Relaxed structures: MnFePt3Ni3

In MnFePt3Ni3, one Mn atom in 4 was replaced by Li, Ti or Cr. All runs used one cell of 32 atoms, in which the atoms and the lattice relaxed.

MnFePt3Ni3 (P-4m2), spin-polarized, relaxed in PBEsol:
{"group": "P-4m2", "cell": {"a": 3.694, "c": 7.445}, "sites": [["Fe", "1d", 0, 0, 0.5], ["Mn", "1a", 0, 0, 0], ["Ni", "1c", 0.5, 0.5, 0.5], ["Ni", "2g", 0, 0.5, 0.7372], ["Pt", "1b", 0.5, 0.5, 0], ["Pt", "2g", 0, 0.5, 0.2643]]}

MnFePt3Ni3 (P-4m2), spin-polarized, relaxed in r2SCAN:
{"group": "P-4m2", "cell": {"a": 3.727, "c": 7.519}, "sites": [["Fe", "1d", 0, 0, 0.5], ["Mn", "1a", 0, 0, 0], ["Ni", "1c", 0.5, 0.5, 0.5], ["Ni", "2g", 0, 0.5, 0.7359], ["Pt", "1b", 0.5, 0.5, 0], ["Pt", "2g", 0, 0.5, 0.266]]}

Li substituting for Mn in MnFePt3Ni3 (P-4m2), 1 in 4, spin-polarized, relaxed in PBEsol:
{"group": "I-4m2", "cell": {"a": 7.365, "c": 14.882}, "sites": [["Fe", "2c", 0, 0.5, 0.25], ["Fe", "2d", 0, 0.5, 0.75], ["Fe", "4e", 0, 0, 0.2493], ["Li", "2a", 0, 0, 0], ["Mn", "2b", 0, 0, 0.5], ["Mn", "4f", 0, 0.5, 0.0001], ["Ni", "8h", 0.2498, 0.2502, 0.75], ["Ni", "8i", 0, 0.2496, 0.3688], ["Ni", "8i", 0, 0.2509, 0.8677], ["Pt", "8g", 0.2484, 0.2484, 0], ["Pt", "8i", 0, 0.25, 0.6317], ["Pt", "8i", 0, 0.2502, 0.1319]]}

Li substituting for Mn in MnFePt3Ni3 (P-4m2), 1 in 4, spin-polarized, relaxed in r2SCAN:
{"group": "I-4m2", "cell": {"a": 7.422, "c": 15.049}, "sites": [["Fe", "2c", 0, 0.5, 0.25], ["Fe", "2d", 0, 0.5, 0.75], ["Fe", "4e", 0, 0, 0.2497], ["Li", "2a", 0, 0, 0], ["Mn", "2b", 0, 0, 0.5], ["Mn", "4f", 0, 0.5, 0.0002], ["Ni", "8h", 0.2498, 0.2502, 0.75], ["Ni", "8i", 0, 0.2499, 0.3682], ["Ni", "8i", 0, 0.2503, 0.8678], ["Pt", "8g", 0.2475, 0.2475, 0], ["Pt", "8i", 0, 0.2496, 0.1327], ["Pt", "8i", 0, 0.2501, 0.6325]]}

Ti substituting for Mn in MnFePt3Ni3 (P-4m2), 1 in 4, spin-polarized, relaxed in PBEsol:
{"group": "I-4m2", "cell": {"a": 7.398, "c": 14.901}, "sites": [["Fe", "2c", 0, 0.5, 0.25], ["Fe", "2d", 0, 0.5, 0.75], ["Fe", "4e", 0, 0, 0.2505], ["Mn", "2b", 0, 0, 0.5], ["Mn", "4f", 0, 0.5, 0.0003], ["Ni", "8h", 0.2498, 0.2502, 0.25], ["Ni", "8i", 0, 0.2506, 0.3685], ["Ni", "8i", 0, 0.2515, 0.8683], ["Pt", "8g", 0.249, 0.249, 0], ["Pt", "8i", 0, 0.2487, 0.1323], ["Pt", "8i", 0, 0.2495, 0.632], ["Ti", "2a", 0, 0, 0]]}

Ti substituting for Mn in MnFePt3Ni3 (P-4m2), 1 in 4, spin-polarized, relaxed in r2SCAN:
{"group": "I-4m2", "cell": {"a": 7.465, "c": 15.036}, "sites": [["Fe", "2c", 0, 0.5, 0.25], ["Fe", "2d", 0, 0.5, 0.75], ["Fe", "4e", 0, 0, 0.251], ["Mn", "2b", 0, 0, 0.5], ["Mn", "4f", 0, 0.5, 0.0004], ["Ni", "8h", 0.2498, 0.2502, 0.25], ["Ni", "8i", 0, 0.2509, 0.368], ["Ni", "8i", 0, 0.251, 0.8674], ["Pt", "8g", 0.2478, 0.2478, 0], ["Pt", "8i", 0, 0.2477, 0.1333], ["Pt", "8i", 0, 0.2495, 0.6325], ["Ti", "2a", 0, 0, 0]]}

Cr substituting for Mn in MnFePt3Ni3 (P-4m2), 1 in 4, spin-polarized, relaxed in PBEsol:
{"group": "I-4m2", "cell": {"a": 7.384, "c": 14.886}, "sites": [["Cr", "2a", 0, 0, 0], ["Fe", "2c", 0, 0.5, 0.25], ["Fe", "2d", 0, 0.5, 0.75], ["Fe", "4e", 0, 0, 0.2504], ["Mn", "2b", 0, 0, 0.5], ["Mn", "4f", 0, 0.5, 0], ["Ni", "8h", 0.2498, 0.2502, 0.25], ["Ni", "8i", 0, 0.2502, 0.8686], ["Ni", "8i", 0, 0.2506, 0.3686], ["Pt", "8g", 0.2486, 0.2486, 0], ["Pt", "8i", 0, 0.2489, 0.1321], ["Pt", "8i", 0, 0.2497, 0.6319]]}

Cr substituting for Mn in MnFePt3Ni3 (P-4m2), 1 in 4, spin-polarized, relaxed in r2SCAN:
{"group": "I-4m2", "cell": {"a": 7.45, "c": 15.039}, "sites": [["Cr", "2a", 0, 0, 0], ["Fe", "2c", 0, 0.5, 0.25], ["Fe", "2d", 0, 0.5, 0.75], ["Fe", "4e", 0, 0, 0.2501], ["Mn", "2b", 0, 0, 0.5], ["Mn", "4f", 0, 0.5, 0.5], ["Ni", "8h", 0.2499, 0.2501, 0.75], ["Ni", "8i", 0, 0.2502, 0.8678], ["Ni", "8i", 0, 0.2502, 0.368], ["Pt", "8g", 0.2489, 0.2489, 0], ["Pt", "8i", 0, 0.2496, 0.6327], ["Pt", "8i", 0, 0.2496, 0.1331]]}
